Trigonal NbSnPtS6 from first principles

This crystal was built from HfSnPtS6 (P3m1; itself made from PtS2 by substitution) by replacing Hf by Nb.

Method
We optimised the atoms and lattice with plane-wave r2SCAN+D3(BJ) in our DFT code, keeping the symmetry. For comparison we relaxed it with the hybrid HSE06+D3(BJ) (VASP) and rVV10 (our DFT code).

Computing times, on virtual CPUs of a shared AMD EPYC server
Method | k-points | One run
r2SCAN+D3(BJ) (our DFT code) | 9×9×2 | 57 s on 1 CPU
rVV10 (our DFT code) | 9×9×2 | 33 s on 1 CPU
r2SCAN-L (VASP) | 9×9×2 | not given
r2SCAN (VASP) | 9×9×2 | not given
HSE06+D3(BJ) (VASP) | 8×8×2 | not given
PBEsol+DMFT (w2dynamics) | 12×12×2 | not given
One run is the wall time to compute the 9-atom cell from scratch, at fixed geometry with those k-points, plus any analysis of its bands, orbitals and charges, which differs between methods. HSE06+D3(BJ) (VASP) takes its exact exchange from every second k-point along each axis. DMFT's k-points and times are for primitive cells, which can have fewer atoms, and one run covers its bands and all the iterations of its loop.

The formation energy's elemental references include the S8 molecule. HSE06+D3(BJ) (VASP): In tests on layered crystals, this functional made a layer's own lattice about 1% too small, and put the layers about 3% too close. HSE06+D3(BJ) tends to make a metal's bands too wide and its moments too large, so a GGA is often nearer to measurement. The density of states is a broadened average over interpolated bands, and can be 20% or more from the value at the Fermi level itself.

Structure
data_NbSnPtS6
_symmetry_space_group_name_H-M 'P3m1'
_symmetry_Int_Tables_number 156
_cell_length_a 3.529
_cell_length_b 3.529
_cell_length_c 17.056
_cell_angle_alpha 90
_cell_angle_beta 90
_cell_angle_gamma 120
loop_
_atom_site_label
_atom_site_fract_x
_atom_site_fract_y
_atom_site_fract_z
S1 0.6667 0.3333 0.2652
S2 0.3333 0.6667 0.0918
S3 0.6667 0.3333 0.5735
S4 0.3333 0.6667 0.4102
S5 0.6667 0.3333 0.915
S6 0.3333 0.6667 0.7443
Sn1 0 0 0.0033
Nb1 0 0 0.6589
Pt1 0 0 0.3378

Properties
Property | r2SCAN+D3(BJ) | HSE06+D3(BJ) | rVV10
Formation energy (eV/atom) | −0.764 | −0.741 | −0.674
Volume per atom (Å³) | 20.44 | 19.04 | 21.03
Bulk modulus (GPa) | n/a | n/a | 45
Density of states at E_F (states/eV per atom) | 0.26 | 0.16 | 0.29
Shear modulus (GPa) | n/a | n/a | 27

It has no band gap in r2SCAN+D3(BJ), and the states at the Fermi level are mainly Nb d and S p. It has none in HSE06+D3(BJ) either. Dynamical mean-field theory (PBEsol+DMFT in w2dynamics; U = 3 eV and J = 0.48 eV on Nb d; a static U of 3 eV on S p) describes the paramagnet at 600 K. Such results depend on U and J, and some true Mott insulators stay metals. The paramagnet is a Fermi liquid. It has a mass enhancement of 1.2 and no large unscreened d moment.

Stability
At 0 K, r2SCAN+D3(BJ) finds no imaginary vibration at the zone centre.